Relaxed structures from a DFT study of C on O's site in LiNbO3 (R3c)

They can include metastable forms and reference structures, such as a clean host or a free molecule. Learned potentials proposed many of the starting structures, and made any amorphous part.

A periodic cell (CLi38Nb38O113, charge +4), relaxed in r2SCAN:
190
Lattice="7.7065 10.3818 4.6279 12.8441 -1.4831 -4.6279 -5.1376 11.8649 -4.6279" pbc="T T T"
O 8.505 8.88 -7.686
O 6.004 10.453 -7.7
O 8.546 11.672 -7.629
Li 7.769 13.409 -7.236
Li 10.371 8.823 -6.979
Li 5.02 8.826 -6.91
Nb 7.536 10.149 -6.672
Nb 10.278 14.865 -6.262
Nb 10.29 5.954 -6.228
Nb 2.579 10.368 -6.211
O 12.171 3.036 -5.361
O 9.285 4.601 -5.356
O 4.465 7.474 -5.367
O 9.617 7.54 -5.362
O 6.713 9.023 -5.39
O 4.259 10.203 -5.353
O 12.206 11.94 -5.369
O 9.221 13.448 -5.385
O 6.817 14.699 -5.385
O 6.831 5.763 -5.341
O 11.956 5.783 -5.337
O 1.588 9.016 -5.331
O 11.813 9.054 -5.33
O -0.879 10.212 -5.335
O 1.899 11.922 -5.341
O 4.169 13.456 -5.342
O 11.922 14.631 -5.335
O 9.58 16.359 -5.331
O 11.854 17.914 -5.348
O 9.306 10.346 -5.209
C 8.333 11.093 -4.804
Li 10.299 3.063 -4.704
Li 2.576 7.403 -4.596
Li 12.904 7.425 -4.626
Li 7.735 7.451 -4.61
Li 0.003 11.859 -4.616
Li 10.482 12.019 -4.631
Li 12.799 16.294 -4.637
Li 7.713 16.48 -4.646
Li 4.933 11.83 -4.466
Nb 7.662 13.671 -4.053
Nb 10.17 0.121 -4.024
Nb 15.376 17.649 -4.027
Nb 7.679 4.505 -3.944
Nb 12.851 4.484 -3.924
Nb 0.027 8.907 -3.897
Nb 5.149 8.872 -3.909
Nb -2.576 13.322 -3.905
Nb 2.536 13.344 -3.926
Nb 12.87 13.363 -3.932
Nb 10.291 17.787 -3.9
Nb 10.346 8.809 -3.847
O 8.43 11.671 -3.647
O 6.099 13.107 -3.155
O 8.582 -0.174 -3.052
O 8.698 3.061 -3.063
O 13.862 3.112 -3.061
O 11.175 4.242 -3.052
O 5.814 10.435 -3.062
O 11.122 13.113 -3.095
O 16.312 13.154 -3.063
O 6.172 16.416 -3.052
O 5.83 1.521 -3.008
O 11.003 1.469 -2.978
O 3.576 3.08 -3.036
O 6.048 4.261 -3.032
O 3.255 5.967 -3.039
O 8.421 5.976 -3.024
O 13.546 5.991 -3.011
O 1.003 7.539 -3.032
O 6.16 7.523 -3.049
O 11.288 7.475 -2.989
O -1.657 8.703 -3.038
O 3.477 8.702 -3.041
O 8.624 8.708 -3.045
O 13.747 8.694 -3.048
O 10.96 10.435 -3.022
O 16.102 10.439 -3.036
O 0.689 10.454 -3.019
O -1.605 11.977 -2.998
O 3.57 12.007 -3.042
O 13.817 11.975 -3.018
O 0.883 13.168 -3.033
O -1.916 14.86 -3.018
O 3.265 14.887 -3.035
O 8.465 14.9 -2.984
O 13.538 14.884 -3.037
O 0.994 16.421 -3.038
O 11.297 16.421 -3.037
O 16.42 16.427 -3.045
O 3.47 17.613 -3.031
O 8.61 17.61 -3.027
O 13.764 17.629 -3.034
O 10.949 19.331 -3.021
Li 7.655 1.466 -2.292
Li 0.019 5.934 -2.309
Li 5.14 5.927 -2.292
Li 15.44 5.942 -2.305
Li 12.891 10.321 -2.314
Li 2.591 10.377 -2.296
Li -0.021 14.822 -2.308
Li 5.165 14.818 -2.294
Li 10.329 14.804 -2.263
Li 15.449 14.814 -2.306
Li 7.723 19.274 -2.281
Li 10.31 5.902 -2.249
Li 7.647 10.275 -2.211
Nb 10.135 2.976 -1.697
Nb 0.006 2.987 -1.614
Nb 5.12 2.954 -1.586
Nb 2.587 7.407 -1.598
Nb 7.724 7.399 -1.588
Nb 12.896 7.424 -1.57
Nb 17.986 7.408 -1.604
Nb 10.434 11.844 -1.564
Nb 0.028 11.859 -1.591
Nb 5.163 11.859 -1.608
Nb 15.359 11.873 -1.64
Nb 2.611 16.253 -1.645
Nb 12.841 16.309 -1.602
Nb 7.707 16.365 -1.556
Nb 5.165 20.751 -1.599
O 9.29 10.534 -0.806
O 6.86 11.691 -0.777
O 4.504 13.426 -0.773
O 9.609 13.386 -0.8
O 1.896 0.056 -0.735
O 4.135 1.602 -0.686
O 1.656 2.774 -0.702
O 6.823 2.776 -0.727
O 4.458 4.496 -0.713
O 9.609 4.492 -0.719
O 6.721 6.048 -0.714
O 1.575 6.061 -0.728
O 11.855 6.082 -0.712
O 4.256 7.219 -0.721
O 9.394 7.222 -0.706
O 14.556 7.232 -0.7
O 1.92 8.964 -0.73
O 7.041 8.957 -0.746
O 12.19 8.983 -0.735
O 17.308 8.965 -0.744
O 4.175 10.521 -0.718
O 14.442 10.505 -0.711
O 19.542 10.522 -0.738
O 1.687 11.686 -0.708
O 12.024 11.73 -0.668
O 17.092 11.742 -0.721
O 14.74 13.412 -0.738
O 11.869 14.942 -0.729
O 1.581 14.953 -0.703
O 6.724 14.968 -0.733
O 4.251 16.147 -0.723
O 9.389 16.14 -0.712
O 1.863 17.823 -0.731
O 7.016 17.884 -0.705
O 4.151 19.389 -0.747
O 1.691 20.577 -0.731
Li 2.551 4.446 -0.008
Li 7.702 4.452 0.009
Li 5.165 8.894 0.011
Li 10.287 8.907 0.004
Li 15.441 8.875 0.019
Li 2.621 13.338 -0.008
Li 7.732 13.352 -0.027
Li 5.161 17.808 0.031
Li 12.885 13.371 0.082
Nb 5.157 5.925 0.716
Nb 10.294 5.935 0.734
Nb 2.593 10.372 0.716
Nb 7.737 10.395 0.694
Nb 5.158 14.833 0.718
Nb 10.282 14.821 0.705
Nb 12.884 10.345 0.76
O 3.469 5.741 1.614
O 5.828 7.466 1.594
O 10.987 7.462 1.606
O 3.587 9.019 1.586
O 8.741 9.037 1.558
O 13.852 8.98 1.614
O 6.074 10.193 1.583
O 11.19 10.198 1.588
O 8.408 11.922 1.587
O 6.135 13.461 1.574
O 8.605 14.64 1.568
O 5.826 16.372 1.609
Li 7.733 7.431 2.235
Li 5.166 11.844 2.26
Li 10.278 11.847 2.333
Li 7.709 10.406 4.224

A periodic cell (CLi16Nb16O47, charge +4), relaxed in r2SCAN:
80
Lattice="-5.1376 -8.8986 0 -10.2753 0 0 -5.1376 -2.9662 -9.2559" pbc="T T T"
Nb -15.485 -6.076 -8.663
Nb -12.903 -10.298 -8.611
Nb -10.257 -5.916 -8.568
Nb -18.01 -10.371 -8.521
O -14.542 -10.58 -7.707
O -17.316 -8.832 -7.664
O -14.443 -7.34 -7.673
O -9.233 -7.255 -7.697
O -11.948 -6.188 -7.702
O -14.61 -4.48 -7.658
O -6.779 -2.88 -7.657
O -11.896 -2.837 -7.661
O -12.163 -8.911 -7.591
O -6.782 -6.065 -7.649
O -9.648 -4.385 -7.643
O -9.419 -10.557 -7.549
Li -10.242 -8.795 -7.179
Li -12.669 -4.532 -7.052
Li -15.468 -8.947 -6.927
Li -7.837 -4.491 -6.892
Nb -5.23 -3.23 -6.644
Nb -12.979 -7.356 -6.291
Nb -10.285 -2.927 -6.259
Nb -7.696 -7.401 -6.233
O -16.045 -10.253 -5.4
O -11.177 -7.547 -5.406
O -8.393 -5.854 -5.375
O -13.547 -5.798 -5.382
O -6.146 -4.263 -5.361
O -11.429 -4.217 -5.372
O -8.728 -8.753 -5.336
O -13.811 -8.745 -5.319
O -16.312 -7.568 -5.34
O -8.65 -3.163 -5.339
O -3.796 -2.834 -5.036
Li -10.265 -5.726 -4.777
Li -17.753 -10.231 -4.65
Li -5.166 -5.887 -4.584
C -4.577 -1.957 -4.454
Li -7.906 -1.53 -4.492
Nb -10.385 -8.606 -4.059
Nb -15.402 -8.861 -3.922
Nb -7.721 -4.467 -3.907
Nb -12.803 -4.508 -3.838
O -4.25 -1.56 -3.263
O -11.927 -9.141 -3.147
O -6.849 -9.149 -3.083
O -9.427 -4.674 -3.066
O -14.738 -7.356 -3.007
O -9.536 -7.395 -2.954
O -11.855 -5.898 -3.032
O -6.718 -5.819 -3.05
O -4.245 -4.644 -3.031
O -12.146 -2.943 -3.006
O -7.054 -2.912 -3.044
O -9.292 -1.333 -3.028
Li -7.637 -7.472 -2.351
Li -10.221 -2.974 -2.449
Li -12.89 -7.452 -2.243
Li -5.238 -3.092 -2.166
Nb -10.274 -5.964 -1.607
Nb -5.151 -5.926 -1.609
Nb -7.701 -1.497 -1.602
Nb -2.503 -1.494 -1.577
O -8.407 -8.862 -0.786
O -3.582 -2.833 -0.771
O -13.489 -8.819 -0.748
O -11.271 -7.266 -0.699
O -6.175 -7.297 -0.735
O -13.782 -6.141 -0.684
O -8.607 -6.058 -0.686
O -11.018 -4.394 -0.737
O -5.824 -4.385 -0.735
O -8.72 -2.843 -0.732
O -6.025 -1.664 -0.744
O -11.153 -1.624 -0.662
Li -15.383 -8.846 -0.395
Li -7.657 -4.374 -0.054
Li -2.665 -4.489 -0.006
Li -5.145 -0.009 -0.014

A periodic cell (CLi16Nb16O47, charge +4), relaxed in HSE06:
80
Lattice="-5.1376 -8.8986 0 -10.2753 0 0 -5.1376 -2.9662 -9.2559" pbc="T T T"
Li -12.787 -7.439 -9.221
Li -10.189 -3.013 -9.244
Nb -17.713 -10.306 -8.685
Nb -15.337 -6.004 -8.641
Nb -12.879 -10.387 -8.481
Nb -10.312 -5.869 -8.538
Li -10.369 -8.694 -8.187
O -17.293 -8.816 -7.684
O -12.248 -8.821 -7.67
O -9.228 -7.205 -7.712
O -14.732 -4.362 -7.708
O -9.671 -4.366 -7.65
O -14.486 -10.602 -7.607
O -14.447 -7.199 -7.605
O -11.888 -6.178 -7.598
O -6.755 -6.013 -7.576
O -11.886 -2.769 -7.614
O -6.672 -2.692 -7.452
O -9.289 -10.318 -7.42
Li -15.397 -8.914 -6.868
Li -12.77 -4.489 -6.921
Li -7.816 -4.31 -6.948
Nb -7.624 -7.215 -6.435
Nb -5.115 -3.277 -6.298
C -9.568 -10.039 -6.201
Nb -12.822 -7.472 -6.167
Nb -10.33 -2.987 -6.187
O -8.99 -9.082 -5.577
O -16.065 -10.374 -5.284
O -13.883 -8.749 -5.328
O -16.449 -7.699 -5.344
O -13.458 -5.95 -5.299
O -8.4 -5.991 -5.285
O -6.157 -4.359 -5.259
O -11.309 -4.303 -5.315
O -13.8 -3.264 -5.31
O -8.675 -3.251 -5.315
O -11.217 -7.732 -5.226
Li -10.315 -5.925 -4.73
Li -15.387 -6.034 -4.607
Li -12.799 -1.658 -4.484
Li -8.033 -1.542 -4.51
Nb -15.499 -8.902 -3.911
Nb -12.855 -4.494 -3.866
Nb -7.72 -4.454 -3.878
Nb -10.291 -8.783 -3.763
O -4.177 -1.306 -3.078
O -11.932 -9.134 -2.999
O -6.837 -9.125 -3.015
O -14.841 -7.373 -3.044
O -11.844 -5.793 -2.968
O -6.768 -5.763 -2.952
O -4.219 -4.695 -2.984
O -9.391 -4.642 -2.97
O -12.245 -2.947 -3.002
O -7.119 -2.927 -3.038
O -9.304 -1.277 -2.985
O -9.571 -7.362 -2.936
Li -12.921 -7.406 -2.439
Li -10.334 -2.877 -2.439
Li -5.134 -2.958 -2.341
Li -7.68 -7.44 -2.231
Nb -5.17 -5.954 -1.635
Nb -10.213 -5.807 -1.616
Nb -2.585 -1.486 -1.571
Nb -7.738 -1.447 -1.576
O -13.487 -8.866 -0.653
O -8.306 -8.843 -0.657
O -11.206 -7.276 -0.709
O -8.676 -6.125 -0.656
O -8.725 -2.82 -0.682
O -3.628 -2.769 -0.735
O -11.229 -1.709 -0.709
O -6.109 -1.72 -0.7
O -6.121 -7.232 -0.614
O -13.825 -6.206 -0.648
O -5.746 -4.491 -0.607
O -10.976 -4.404 -0.632
Li -15.435 -8.932 -0.216
Li -2.713 -4.439 -0.191

A periodic cell (CLi16Nb16O47, charge +3, net moment 1 μB), relaxed in HSE06:
80
Lattice="-5.1376 -8.8986 0 -10.2753 0 0 -5.1376 -2.9662 -9.2559" pbc="T T T"
Li -10.274 -11.785 -9.175
Nb -17.999 -10.385 -8.49
Nb -12.833 -10.363 -8.516
Nb -15.4 -5.966 -8.525
Nb -10.283 -5.892 -8.527
O -14.468 -10.599 -7.659
O -14.392 -7.305 -7.66
O -9.24 -7.212 -7.679
O -9.624 -4.395 -7.66
O -11.829 -2.78 -7.663
O -9.341 -10.587 -7.573
O -17.346 -8.851 -7.603
O -12.179 -8.872 -7.623
O -11.896 -6.152 -7.648
O -6.728 -6.171 -7.642
O -14.709 -4.473 -7.625
O -6.665 -2.75 -7.593
Li -10.252 -8.815 -7.196
Li -7.671 -4.434 -7.049
Li -15.417 -8.967 -6.936
Li -12.778 -4.44 -6.931
Nb -7.718 -7.51 -6.251
Nb -12.959 -7.41 -6.277
Nb -5.104 -3.131 -6.232
Nb -10.261 -2.962 -6.231
O -6.169 -4.464 -5.495
O -11.213 -7.658 -5.357
O -13.71 -3.231 -5.382
O -16.03 -10.339 -5.344
O -8.794 -8.758 -5.346
O -13.893 -8.712 -5.329
O -16.414 -7.658 -5.289
O -13.452 -5.928 -5.32
O -8.411 -5.931 -5.322
O -11.269 -4.261 -5.349
O -8.624 -3.184 -5.35
Li -10.353 -5.81 -4.682
Li -12.833 -1.514 -4.722
Li -13.113 -10.376 -4.626
Li -15.39 -5.979 -4.59
C -5.682 -2.274 -4.236
Nb -7.742 -4.624 -4.085
Nb -10.388 -8.619 -3.969
Nb -15.459 -8.916 -3.887
Nb -12.827 -4.416 -3.901
O -6.654 -2.803 -3.462
O -4.734 -1.647 -3.513
O -11.756 -5.714 -3.052
O -9.227 -1.323 -3.055
O -6.868 -9.177 -3.045
O -11.948 -8.991 -3.021
O -14.832 -7.41 -3.007
O -9.583 -7.351 -2.971
O -6.68 -5.711 -3.035
O -4.158 -4.715 -3.012
O -9.242 -4.605 -3.011
O -12.264 -2.875 -3
Li -10.17 -2.984 -2.377
Li -12.857 -7.297 -2.312
Li -7.675 -7.417 -2.24
Li -5.033 -3.098 -2.094
Nb -5.137 -5.939 -1.578
Nb -7.713 -1.373 -1.56
Nb -10.271 -5.889 -1.546
Nb -2.417 -1.477 -1.506
O -8.658 -2.766 -0.776
O -3.567 -2.749 -0.759
O -8.335 -8.869 -0.743
O -13.5 -8.839 -0.651
O -11.281 -7.18 -0.691
O -6.155 -7.242 -0.709
O -13.787 -6.165 -0.682
O -8.637 -6.127 -0.686
O -5.748 -4.392 -0.729
O -10.901 -4.333 -0.726
O -6.067 -1.683 -0.745
O -11.131 -1.621 -0.612
Li -7.66 -4.43 -0.095
Li -2.605 -4.427 -0.052
Li -10.253 -8.856 -0.012

A periodic cell (CLi16Nb16O47, charge +2), relaxed in HSE06:
80
Lattice="-5.1376 -8.8986 0 -10.2753 0 0 -5.1376 -2.9662 -9.2559" pbc="T T T"
Li -10.272 -11.804 -9.12
Nb -18.003 -10.374 -8.491
Nb -12.836 -10.376 -8.519
Nb -15.39 -5.935 -8.512
Nb -10.283 -5.89 -8.533
O -14.479 -10.596 -7.669
O -12.196 -8.858 -7.656
O -14.395 -7.301 -7.668
O -9.251 -7.207 -7.683
O -6.739 -6.166 -7.654
O -11.9 -6.141 -7.657
O -9.618 -4.394 -7.667
O -11.83 -2.779 -7.669
O -9.337 -10.571 -7.572
O -17.343 -8.845 -7.616
O -14.731 -4.471 -7.616
O -6.679 -2.737 -7.597
Li -10.266 -8.81 -7.143
Li -15.424 -8.954 -6.959
Li -7.642 -4.431 -7.035
Li -12.812 -4.42 -6.934
Nb -7.719 -7.483 -6.253
Nb -12.951 -7.415 -6.279
Nb -10.262 -2.961 -6.233
Nb -5.119 -3.025 -6.13
O -6.189 -4.434 -5.484
O -16.042 -10.338 -5.35
O -8.782 -8.741 -5.363
O -11.219 -7.691 -5.399
O -11.248 -4.275 -5.352
O -13.669 -3.212 -5.395
O -8.63 -3.161 -5.355
O -13.899 -8.714 -5.337
O -16.407 -7.648 -5.299
O -13.455 -5.923 -5.333
O -8.389 -5.912 -5.321
Li -17.98 -10.391 -4.706
Li -10.326 -5.843 -4.667
Li -13.04 -10.361 -4.614
Li -15.396 -5.956 -4.618
C -5.654 -2.224 -4.261
Nb -7.719 -4.579 -4.074
Nb -10.413 -8.689 -3.977
Nb -15.456 -8.915 -3.901
Nb -12.827 -4.415 -3.916
O -4.664 -1.627 -3.47
O -6.684 -2.768 -3.435
O -6.873 -9.18 -3.058
O -11.76 -5.721 -3.07
O -9.25 -1.323 -3.052
O -11.982 -8.978 -3.018
O -14.834 -7.41 -3.011
O -9.605 -7.371 -2.994
O -6.682 -5.711 -3.032
O -4.153 -4.717 -3.023
O -9.239 -4.599 -3.014
O -12.24 -2.888 -3.001
Li -10.189 -2.996 -2.362
Li -7.708 -7.415 -2.269
Li -12.856 -7.29 -2.305
Li -5.051 -3.106 -2.137
Nb -10.271 -5.895 -1.564
Nb -5.141 -5.946 -1.583
Nb -7.713 -1.383 -1.578
Nb -2.434 -1.483 -1.525
O -8.666 -2.765 -0.772
O -3.574 -2.758 -0.771
O -8.341 -8.874 -0.748
O -13.495 -8.847 -0.658
O -6.149 -7.252 -0.71
O -11.288 -7.184 -0.703
O -13.789 -6.16 -0.689
O -8.632 -6.137 -0.711
O -5.756 -4.396 -0.737
O -10.898 -4.348 -0.74
O -6.072 -1.68 -0.745
O -11.152 -1.626 -0.628
Li -7.676 -4.447 -0.084
Li -10.267 -8.846 -0.022
Li -2.58 -4.426 -0.048

A periodic cell (CLi16Nb16O47, charge +1, net moment 1 μB), relaxed in HSE06:
80
Lattice="-5.1376 -8.8986 0 -10.2753 0 0 -5.1376 -2.9662 -9.2559" pbc="T T T"
Li -12.827 -7.442 -9.225
Li -10.254 -2.979 -9.243
Nb -17.891 -10.4 -8.618
Nb -12.887 -10.376 -8.526
Nb -15.383 -5.945 -8.545
Nb -10.303 -5.907 -8.532
O -9.305 -10.675 -7.879
Li -10.282 -8.957 -7.672
O -17.334 -8.861 -7.711
O -12.239 -8.827 -7.661
O -9.297 -7.277 -7.684
O -11.823 -2.82 -7.677
O -14.502 -10.595 -7.645
O -14.464 -7.231 -7.615
O -11.907 -6.169 -7.62
O -6.797 -6.152 -7.602
O -14.754 -4.407 -7.645
O -9.626 -4.422 -7.649
O -6.692 -2.685 -7.559
Li -15.431 -8.921 -6.927
Li -12.82 -4.486 -6.922
Li -7.682 -4.357 -6.923
Nb -7.709 -7.352 -6.365
Nb -5.01 -2.935 -6.332
Nb -12.832 -7.448 -6.17
Nb -10.309 -2.992 -6.213
C -9.895 -9.887 -5.531
O -8.9 -8.983 -5.536
O -8.338 -5.936 -5.353
O -13.676 -3.269 -5.37
O -16.084 -10.383 -5.324
O -13.902 -8.753 -5.33
O -16.478 -7.712 -5.341
O -13.503 -5.932 -5.318
O -11.251 -4.324 -5.334
O -6.133 -4.083 -5.303
O -8.659 -3.18 -5.339
O -11.271 -7.64 -5.215
Li -5.165 -5.899 -4.653
Li -10.261 -5.943 -4.609
Li -12.789 -1.619 -4.539
Li -7.979 -1.502 -4.498
Nb -15.47 -8.912 -3.898
Nb -12.858 -4.465 -3.911
Nb -7.69 -4.417 -3.931
Nb -10.357 -8.853 -3.728
O -6.703 -5.737 -3.061
O -12.034 -9.134 -3.032
O -6.832 -9.133 -3.028
O -14.832 -7.39 -3.046
O -9.544 -7.288 -3.045
O -11.833 -5.758 -3.016
O -4.217 -4.663 -3.037
O -9.327 -4.626 -3.024
O -12.247 -2.929 -3.003
O -7.092 -2.893 -3.021
O -9.343 -1.334 -2.999
O -4.205 -1.287 -2.902
Li -10.326 -2.983 -2.351
Li -12.902 -7.401 -2.338
Li -7.689 -7.396 -2.329
Li -5.143 -2.983 -2.302
Nb -10.246 -5.904 -1.625
Nb -5.152 -5.923 -1.622
Nb -7.737 -1.52 -1.576
Nb -2.58 -1.487 -1.554
O -13.46 -8.866 -0.777
O -11.254 -7.265 -0.769
O -13.787 -6.145 -0.756
O -8.328 -8.852 -0.661
O -6.144 -7.212 -0.699
O -8.65 -6.123 -0.689
O -10.908 -4.395 -0.702
O -5.777 -4.421 -0.701
O -8.725 -2.821 -0.662
O -3.577 -2.802 -0.688
O -11.224 -1.681 -0.668
O -6.097 -1.713 -0.683
Li -15.371 -8.853 -0.094
Li -12.862 -4.473 -0.113

A periodic cell (CLi16Nb16O47), relaxed in HSE06:
80
Lattice="-5.1376 -8.8986 0 -10.2753 0 0 -5.1376 -2.9662 -9.2559" pbc="T T T"
Li -10.242 -11.807 -9.224
Li -17.949 -7.411 -9.217
Nb -17.933 -10.358 -8.565
Nb -12.899 -10.418 -8.605
Nb -10.257 -5.909 -8.497
Nb -15.439 -5.827 -8.522
O -12.321 -8.792 -7.894
O -14.51 -10.593 -7.679
O -9.329 -10.583 -7.75
O -11.843 -2.785 -7.661
O -6.718 -2.789 -7.711
O -17.352 -8.842 -7.632
O -14.465 -7.266 -7.608
O -9.257 -7.247 -7.628
O -6.758 -6.118 -7.649
O -14.798 -4.386 -7.612
O -9.616 -4.398 -7.631
Li -10.322 -8.889 -7.506
O -11.835 -6.185 -7.547
Li -15.49 -8.928 -6.922
Li -12.876 -4.393 -6.903
Li -7.652 -4.432 -6.89
Nb -13.012 -7.485 -6.379
Nb -7.724 -7.423 -6.171
Nb -10.282 -2.939 -6.215
Nb -5.217 -2.686 -6.217
C -11.002 -9.869 -5.618
O -11.267 -8.494 -5.623
O -13.901 -8.773 -5.359
O -11.293 -4.256 -5.351
O -16.076 -10.322 -5.343
O -16.329 -7.592 -5.318
O -13.368 -5.996 -5.341
O -8.334 -5.855 -5.343
O -6.215 -4.145 -5.292
O -13.811 -3.151 -5.296
O -8.692 -3.136 -5.298
O -8.595 -8.675 -5.176
Li -5.14 -5.852 -4.693
Li -12.82 -1.493 -4.648
Li -10.156 -5.728 -4.495
Li -7.814 -1.503 -4.53
Nb -12.872 -4.378 -3.952
Nb -15.424 -8.88 -3.897
Nb -7.629 -4.414 -3.927
Nb -10.232 -8.99 -3.784
O -9.711 -7.293 -3.158
O -11.852 -5.715 -3.054
O -4.21 -4.675 -3.063
O -11.898 -9.103 -2.96
O -6.779 -9.12 -3.013
O -14.757 -7.378 -3.022
O -6.694 -5.747 -3.014
O -9.332 -4.625 -3.039
O -12.185 -2.919 -2.998
O -7.068 -2.896 -2.976
O -9.271 -1.293 -3.005
O -4.138 -1.422 -2.95
Li -7.762 -7.366 -2.385
Li -12.818 -7.397 -2.344
Li -10.241 -2.977 -2.348
Li -5.153 -3.028 -2.266
Nb -10.311 -5.874 -1.652
Nb -5.119 -5.94 -1.61
Nb -7.71 -1.487 -1.551
Nb -2.54 -1.512 -1.578
O -8.662 -6.207 -0.828
O -13.476 -8.857 -0.71
O -8.365 -8.866 -0.75
O -11.294 -7.225 -0.74
O -6.115 -7.234 -0.72
O -13.767 -6.118 -0.711
O -10.898 -4.385 -0.713
O -5.726 -4.405 -0.708
O -8.686 -2.81 -0.661
O -3.519 -2.792 -0.662
O -11.171 -1.669 -0.686
O -6.071 -1.708 -0.651
Li -7.692 -4.545 -0.189
Li -10.304 -8.889 -0.003

A periodic cell (CLi16Nb16O47, charge -1, net moment 1 μB), relaxed in HSE06:
80
Lattice="-5.1376 -8.8986 0 -10.2753 0 0 -5.1376 -2.9662 -9.2559" pbc="T T T"
Nb -15.401 -5.97 -8.578
Nb -17.965 -10.375 -8.545
Nb -12.833 -10.39 -8.538
Nb -10.267 -5.936 -8.534
O -14.471 -10.604 -7.662
O -9.32 -10.603 -7.708
O -17.333 -8.857 -7.655
O -14.397 -7.268 -7.68
O -9.271 -7.25 -7.652
O -11.905 -6.157 -7.666
O -6.763 -6.15 -7.698
O -14.754 -4.438 -7.745
O -9.636 -4.42 -7.653
O -11.834 -2.797 -7.664
O -6.711 -2.841 -7.715
O -12.186 -8.884 -7.646
Li -15.397 -8.899 -6.956
Li -10.207 -8.915 -7.02
Li -7.683 -4.474 -6.95
Li -12.866 -4.449 -6.968
Nb -5.148 -2.989 -6.252
Nb -12.838 -7.42 -6.218
Nb -7.693 -7.405 -6.216
Nb -10.281 -2.968 -6.217
C -10.958 -10.26 -5.385
O -13.49 -5.902 -5.354
O -8.333 -5.87 -5.368
O -16.058 -10.343 -5.347
O -13.856 -8.727 -5.345
O -8.64 -8.666 -5.287
O -16.317 -7.612 -5.343
O -11.219 -7.578 -5.336
O -11.271 -4.285 -5.347
O -6.16 -4.331 -5.341
O -13.765 -3.204 -5.347
O -8.661 -3.173 -5.332
Li -15.408 -5.923 -4.652
Li -2.605 -1.49 -4.652
Li -10.24 -5.948 -4.613
Li -7.807 -1.486 -4.557
Nb -15.424 -8.887 -3.913
Nb -10.336 -8.948 -3.917
Nb -12.858 -4.435 -3.924
Nb -7.676 -4.436 -3.923
O -9.658 -7.277 -3.059
O -6.783 -9.104 -3.036
O -14.78 -7.378 -3.022
O -6.71 -5.761 -3.014
O -11.874 -5.738 -3.024
O -4.216 -4.665 -3.033
O -9.322 -4.635 -3.047
O -12.218 -2.92 -3.043
O -7.061 -2.915 -3.026
O -9.283 -1.301 -3.037
O -4.158 -1.324 -3.031
O -11.943 -9.062 -2.938
Li -7.748 -7.415 -2.37
Li -12.844 -7.392 -2.311
Li -10.276 -2.996 -2.313
Li -5.139 -2.973 -2.327
Nb -10.245 -5.972 -1.653
Nb -5.14 -5.934 -1.595
Nb -7.701 -1.466 -1.589
Nb -2.575 -1.483 -1.606
O -10.882 -4.404 -0.764
O -13.489 -8.863 -0.705
O -8.356 -8.862 -0.735
O -11.272 -7.234 -0.72
O -6.129 -7.248 -0.716
O -8.632 -6.157 -0.713
O -13.777 -6.137 -0.719
O -5.773 -4.415 -0.713
O -8.7 -2.804 -0.746
O -3.575 -2.797 -0.721
O -11.221 -1.697 -0.745
O -6.073 -1.696 -0.694
Li -10.274 -8.892 -0.009
Li -7.714 -4.451 -0.02
Li -12.799 -4.446 -0.038
Li -10.266 -0.031 0.001

A periodic cell (CLi16Nb16O47, charge -2), relaxed in HSE06:
80
Lattice="-5.1376 -8.8986 0 -10.2753 0 0 -5.1376 -2.9662 -9.2559" pbc="T T T"
Li -15.409 -3.013 -9.226
Nb -15.404 -5.972 -8.592
Nb -17.963 -10.378 -8.548
Nb -12.838 -10.381 -8.544
Nb -10.269 -5.936 -8.529
O -14.742 -4.471 -7.757
O -14.475 -10.603 -7.658
O -9.318 -10.607 -7.692
O -17.331 -8.863 -7.656
O -12.202 -8.857 -7.668
O -14.4 -7.271 -7.678
O -6.778 -6.165 -7.695
O -11.911 -6.14 -7.666
O -11.833 -2.799 -7.662
O -6.712 -2.825 -7.715
O -9.288 -7.259 -7.648
O -9.627 -4.423 -7.649
Li -15.392 -8.89 -6.961
Li -10.254 -8.934 -6.996
Li -7.656 -4.471 -6.953
Li -12.895 -4.436 -6.95
Nb -12.835 -7.409 -6.217
Nb -7.698 -7.399 -6.226
Nb -10.279 -2.969 -6.216
Nb -5.167 -2.917 -6.215
C -10.968 -10.279 -5.369
O -13.509 -5.901 -5.357
O -8.341 -5.877 -5.371
O -16.061 -10.343 -5.345
O -13.863 -8.719 -5.347
O -8.648 -8.677 -5.301
O -16.329 -7.609 -5.342
O -11.222 -7.53 -5.331
O -11.255 -4.292 -5.346
O -6.179 -4.316 -5.347
O -13.721 -3.209 -5.345
O -8.66 -3.16 -5.327
Li -5.142 -5.905 -4.671
Li -10.24 -5.956 -4.588
Li -7.799 -1.467 -4.572
Li -2.61 -1.499 -4.635
Nb -10.359 -9.047 -4.026
Nb -15.419 -8.884 -3.911
Nb -12.864 -4.411 -3.934
Nb -7.668 -4.433 -3.925
O -9.321 -4.635 -3.063
O -11.945 -9.094 -2.953
O -6.769 -9.09 -3.028
O -14.769 -7.375 -3.024
O -9.661 -7.274 -3.039
O -6.707 -5.768 -3.018
O -11.882 -5.734 -3.032
O -4.219 -4.654 -3.032
O -12.196 -2.922 -3.03
O -7.061 -2.931 -3.006
O -9.285 -1.305 -3.041
O -4.099 -1.312 -2.984
Li -7.77 -7.416 -2.367
Li -12.822 -7.403 -2.327
Li -10.272 -3.009 -2.296
Li -5.124 -2.948 -2.345
Nb -10.238 -6.011 -1.687
Nb -5.139 -5.93 -1.599
Nb -7.688 -1.457 -1.597
Nb -2.594 -1.48 -1.605
O -10.87 -4.409 -0.779
O -8.688 -2.804 -0.756
O -13.496 -8.863 -0.703
O -8.347 -8.859 -0.71
O -11.287 -7.246 -0.717
O -6.12 -7.244 -0.714
O -8.627 -6.163 -0.712
O -13.778 -6.133 -0.716
O -5.774 -4.414 -0.712
O -3.57 -2.805 -0.704
O -11.218 -1.698 -0.744
O -6.065 -1.692 -0.69
Li -10.271 -8.886 -0.012
Li -7.73 -4.457 -0.016
Li -12.773 -4.448 -0.045
